Relaxed structures: VCoSi

Films of VCoSi with (100) faces were cut to different thicknesses. Each has the bulk's composition, and bare surfaces. The in-plane lattice was held at the bulk's, and all atoms relaxed.

The (100) surface of VCoSi (Pnma), 8.9 Å film, relaxed in PBEsol (VASP):
18
Lattice="3.5204 0 0 0 6.7524 0 0 0 21.6663" pbc="T T F"
Si 0.88 5.969 6.522
Co 2.64 0.441 7.126
V 2.64 4.639 7.748
V 0.88 2.104 8.049
Co 0.88 6.347 8.757
Si 2.64 0.847 9.301
Si 0.88 4.189 9.417
Co 2.64 2.961 10.005
V 2.64 5.526 10.668
V 0.88 1.227 10.999
Co 0.88 3.791 11.661
Si 2.64 2.564 12.249
Si 0.88 5.905 12.365
Co 2.64 0.405 12.909
V 2.64 4.648 13.617
V 0.88 2.114 13.919
Co 0.88 6.311 14.54
Si 2.64 0.783 15.144
